Relaxed structures: LiSr2Fe2N3

One point defect at a time was put into LiSr2Fe2N3: N vacancy (6-fold site); Sr vacancy. The perfect cell has 32 atoms. Its lattice was held, and the atoms relaxed.

LiSr2Fe2N3 (C2/c), spin-polarized, relaxed in PBEsol:
{"group": "C2/c", "cell": {"a": 6.445, "b": 11.162, "c": 6.438, "beta": 92.28}, "sites": [["Fe", "8f", 0.1326, 0.2953, 0.1069], ["Li", "4e", 0, 0.1908, 0.75], ["N", "4e", 0, 0.4113, 0.25], ["N", "8f", 0.1406, 0.139, 0.0176], ["Sr", "8f", 0.2474, 0.0692, 0.4033]]}

A neutral N vacancy (6-fold site) in LiSr2Fe2N3 (C2/c), 32-atom cell, spin-polarized, relaxed in PBEsol:
31
Lattice="-6.4447 0 0.0046 2.9709 -5.5811 6.4312 2.9709 5.5811 6.4312" pbc="T T T"
N -3.284 -1.008 1.59
Sr -4.967 0.79 2.562
N -1.166 1.565 3.185
N 0.8 -1.533 3.344
Sr -1.674 -0.857 3.805
Fe 0.704 -3.292 3.91
Fe -2.623 2.369 3.905
Li -3.411 -3.469 4.828
Li -0.195 2.112 4.828
Fe -1.083 -3.294 5.742
Fe 2.249 2.374 5.728
Sr -1.832 4.806 5.811
Sr 1.299 -0.86 5.851
N -1.178 -1.534 6.303
N 2.142 4.039 6.358
N -2.576 -4.034 6.544
N 0.783 1.559 6.462
Sr 1.343 -4.799 7.068
Fe -2.674 -2.28 7.098
Sr -1.846 0.782 7.096
Fe 0.628 3.292 7.117
Li -0.388 -2.161 8.044
Li 2.979 3.427 8.04
N 2.915 -1.006 8.067
Fe 1.962 -2.287 8.962
Sr 1.251 0.78 9.013
Fe -1.177 3.302 8.988
N -1.274 1.549 9.545
N 0.451 -1.545 9.724
Sr 4.423 -0.77 10.267
N 2.784 0.99 11.259

A neutral Sr vacancy in LiSr2Fe2N3 (C2/c), 32-atom cell, spin-polarized, relaxed in PBEsol:
31
Lattice="-6.4447 0 0.0046 2.9709 -5.5811 6.4312 2.9709 5.5811 6.4312" pbc="T T T"
N -3.218 -1.105 1.678
N -1.182 1.632 3.032
N 0.735 -1.641 3.358
Sr -1.794 -0.702 3.824
Fe 0.7 -3.36 3.91
Fe -2.517 2.338 3.985
Li 0.151 1.903 4.432
Li -3.438 -3.409 4.764
N -3.288 1.049 4.974
Fe -1.124 -3.288 5.715
Sr 1.394 -0.756 5.725
Fe 2.184 2.291 5.811
Sr -1.839 4.852 5.96
N -2.645 -3.942 6.426
N -1.124 -1.581 6.352
N 2.091 4.022 6.363
N 0.658 1.571 6.463
Sr 1.395 -4.783 7.1
Fe -2.662 -2.251 7.076
Sr -1.81 0.789 7.051
Fe 0.605 3.289 7.106
N 2.887 -1 8.039
Li -0.426 -2.329 8.129
Li 2.885 3.477 8.084
Fe 1.917 -2.213 8.952
Sr 1.237 0.791 9.025
Fe -1.26 3.326 8.997
N -1.301 1.563 9.512
N 0.489 -1.497 9.825
Sr 4.43 -0.787 10.299
N 2.776 0.98 11.306

A neutral Sr vacancy in LiSr2Fe2N3 (C2/c), 32-atom cell, spin-polarized, relaxed in r2SCAN:
31
Lattice="-6.561 0 0.0716 2.9577 -5.6927 6.516 2.9577 5.6927 6.516" pbc="T T T"
N -3.286 -1.14 1.727
N -1.245 1.668 3.123
N 0.715 -1.689 3.406
Sr -1.867 -0.679 3.922
Fe 0.664 -3.438 3.971
Fe -2.638 2.384 4.083
Li 0.028 1.944 4.581
Li -3.551 -3.525 4.872
N -3.38 1.063 5.124
Fe -1.187 -3.36 5.816
Sr 1.361 -0.741 5.778
Fe 2.175 2.322 5.893
Sr -1.944 4.981 6.082
N -2.765 -4.029 6.523
N -1.212 -1.619 6.481
N 2.066 4.096 6.468
N 0.596 1.589 6.56
Sr 1.384 -4.901 7.238
Fe -2.802 -2.31 7.24
Sr -1.902 0.758 7.218
Fe 0.533 3.341 7.22
N 2.872 -1.023 8.166
Li 2.85 3.627 8.207
Li -0.493 -2.287 8.251
Fe 1.876 -2.263 9.094
Sr 1.165 0.765 9.157
Fe -1.367 3.4 9.168
N -1.418 1.603 9.704
N 0.374 -1.529 9.961
Sr 4.428 -0.791 10.453
N 2.711 0.994 11.473
